Ti2Ga3N5 (Imm2)

This crystal was derived from Sc2Al3N5 (Imm2; itself made from AlN by substitution) by replacing Al by Ga, then replacing Sc by Ti.

How was it computed?
We optimised the atoms and lattice with plane-wave PBEsol, keeping the symmetry. For comparison we relaxed it with the hybrid HSE06, the machine-learned potential PET-MAD-S 1.6 and r2SCAN.

Computing times, on virtual CPUs of a shared AMD EPYC server
Method | k-points | One run
PBEsol | 9×9×9 | 70 s on 1 CPU
r2SCAN | 9×9×9 | 56 s on 1 CPU
HSE06 | 9×9×9 | 68 s on 12 CPUs
PET-MAD-S 1.6 | n/a | under 1 s on 1 CPU
One run is the wall time to compute the 10-atom cell from scratch, at fixed geometry with those k-points, plus any analysis of its bands, orbitals and charges, which differs between methods.

HSE06 tends to make a metal's bands too wide and its moments too large, so a GGA is often nearer to measurement. The density of states is a broadened average over interpolated bands, and can be 20% or more from the value at the Fermi level itself.

Where are the atoms?
Orthorhombic, Imm2 (No. 44), with a = 3.195 Å, b = 16.192 Å, c = 4.496 Å
N 2b (1/2, 0, 0.256), 4d (0, 0.0976, 0.755), 4d (0, 0.3054, 0.741)
Ga 2a (0, 0, 0.010), 4d (0, 0.4014, 0.009)
Ti 4d (0, 0.2030, 0.988)

What does the calculation predict?
Property | PBEsol | HSE06 | PET-MAD-S 1.6 | r2SCAN
Formation energy (eV/atom) | −0.829 | −0.806 | −0.977 | −0.906
Volume per atom (Å³) | 11.63 | 11.65 | 11.74 | 11.71
Bulk modulus (GPa) | 189 | n/a | 184 | 195
Density of states at E_F (states/eV per atom) | 0.36 | 0.16 | n/a | 0.28
Shear modulus (GPa) | 77 | n/a | 89 | 85
Debye temperature from elasticity (K) | 560 | n/a | 598 | 588
Highest phonon at Γ (cm⁻¹) | 666 | n/a | 709 | 684

It has no band gap in PBEsol, and the states at the Fermi level are mainly Ti d. It has none in HSE06 either.

What is known of its stability?
At 0 K, PBEsol finds no imaginary vibration at the zone centre.